Relaxed structures: BaSr2Mg

One point defect at a time was put into BaSr2Mg: Sr-on-Ba antisite; C interstitial. The perfect cell has 32 atoms. Its lattice was held, and the atoms relaxed.

BaSr2Mg (C2/m), relaxed in r2SCAN:
{"group": "C2/m", "cell": {"a": 8.585, "b": 8.585, "c": 11.51, "beta": 111.9}, "sites": [["Ba", "4i", 0.1501, 0, 0.3], ["Mg", "4h", 0, 0.2502, 0.5], ["Sr", "4e", 0.25, 0.25, 0], ["Sr", "4i", 0.1528, 0.5, 0.3055]]}

A neutral Sr-on-Ba antisite in BaSr2Mg (C2/m), 32-atom cell, relaxed in r2SCAN:
32
Lattice="3.0353 3.0353 -10.6793 0 -12.141 0 -12.141 0 0" pbc="T T T"
Sr -3.032 -6.045 -10.645
Sr -6.045 -3.032 -10.645
Sr -0.026 -3.038 -10.645
Sr -3.038 -0.026 -10.645
Ba -9.108 -9.108 -7.491
Ba -3.031 -9.107 -7.467
Ba -9.107 -3.031 -7.467
Sr -6.057 -6.057 -7.426
Sr -0.012 -6.058 -7.422
Sr -3.033 -3.033 -7.442
Sr -6.058 -0.012 -7.422
Sr -0.013 -0.013 -7.421
Mg -6.085 -9.109 -5.36
Mg -9.109 -6.085 -5.36
Mg -3.032 -6.026 -5.368
Mg -6.026 -3.032 -5.368
Mg -0.043 -3.037 -5.353
Mg -3.037 -0.043 -5.353
Mg 0.015 -9.105 -5.343
Mg -9.105 0.015 -5.343
Sr -9.101 -9.101 -3.25
Sr -3.041 -9.1 -3.287
Sr -9.1 -3.041 -3.287
Ba -6.073 -6.073 -3.222
Ba 0.002 -6.074 -3.197
Sr -3.042 -3.042 -3.235
Ba -6.074 0.002 -3.197
Ba 0.001 0.001 -3.21
Sr -3.04 -12.138 0
Sr -0.003 -9.101 0
Sr -12.138 -3.04 0
Sr -9.101 -0.003 0

A neutral Sr-on-Ba antisite in BaSr2Mg (C2/m), 32-atom cell, relaxed in PBEsol:
32
Lattice="2.9657 2.9657 -10.3774 0 -11.8629 0 -11.8629 0 0" pbc="T T T"
Sr -0.004 -8.894 -10.376
Sr -2.964 -5.913 -10.353
Sr -5.913 -2.964 -10.353
Sr -0.019 -2.969 -10.352
Sr -8.894 -0.004 -10.376
Sr -2.969 -0.019 -10.352
Ba -8.899 -8.899 -7.309
Ba -2.964 -8.898 -7.292
Ba -8.898 -2.964 -7.292
Sr -2.965 -2.965 -7.268
Sr -5.921 -5.921 -7.249
Sr -0.01 -5.921 -7.246
Sr -5.921 -0.01 -7.246
Sr -0.011 -0.011 -7.246
Mg -5.943 -8.898 -5.204
Mg 0.009 -8.896 -5.194
Mg -8.898 -5.943 -5.204
Mg -2.962 -5.901 -5.208
Mg -5.901 -2.962 -5.208
Mg -0.032 -2.965 -5.199
Mg -8.896 0.009 -5.194
Mg -2.965 -0.032 -5.199
Sr -2.969 -8.894 -3.154
Sr -8.894 -2.969 -3.154
Sr -8.894 -8.894 -3.125
Ba -5.932 -5.932 -3.092
Ba 0.001 -5.932 -3.077
Sr -2.969 -2.969 -3.109
Ba -5.932 0.001 -3.077
Ba 0.001 0.001 -3.086
Sr -0.002 -8.893 0
Sr -8.893 -0.002 0

A neutral C interstitial in BaSr2Mg (C2/m), 32-atom cell, relaxed in r2SCAN:
{"group": "C2/m", "cell": {"a": 17.17, "b": 17.17, "c": 11.51, "beta": 111.9}, "sites": [["Ba", "4i", 0.1714, 0, 0.701], ["Ba", "4i", 0.1774, 0.5, 0.6955], ["Ba", "8j", 0.076, 0.2461, 0.3039], ["C", "2b", 0, 0.5, 0], ["Mg", "4h", 0, 0.1241, 0.5], ["Mg", "4h", 0, 0.3786, 0.5], ["Mg", "8j", 0.2462, 0.3782, 0.4909], ["Sr", "4i", 0.0667, 0.5, 0.2685], ["Sr", "4i", 0.077, 0, 0.3052], ["Sr", "8j", 0.1122, 0.3875, 0.0005], ["Sr", "8j", 0.1264, 0.1269, 0.9997], ["Sr", "8j", 0.1738, 0.2506, 0.6953]]}

A neutral C interstitial in BaSr2Mg (C2/m), 32-atom cell, relaxed in PBEsol:
{"group": "C2/m", "cell": {"a": 16.777, "b": 16.777, "c": 11.193, "beta": 112.01}, "sites": [["Ba", "4i", 0.173, 0, 0.7044], ["Ba", "4i", 0.1786, 0.5, 0.7024], ["Ba", "8j", 0.075, 0.2467, 0.2998], ["C", "2b", 0, 0.5, 0], ["Mg", "4h", 0, 0.1241, 0.5], ["Mg", "4h", 0, 0.3791, 0.5], ["Mg", "8j", 0.2464, 0.378, 0.4929], ["Sr", "4i", 0.0669, 0.5, 0.2694], ["Sr", "4i", 0.0762, 0, 0.3017], ["Sr", "8j", 0.1132, 0.3864, 0.0005], ["Sr", "8j", 0.1257, 0.1262, 0.9994], ["Sr", "8j", 0.1745, 0.2507, 0.6981]]}
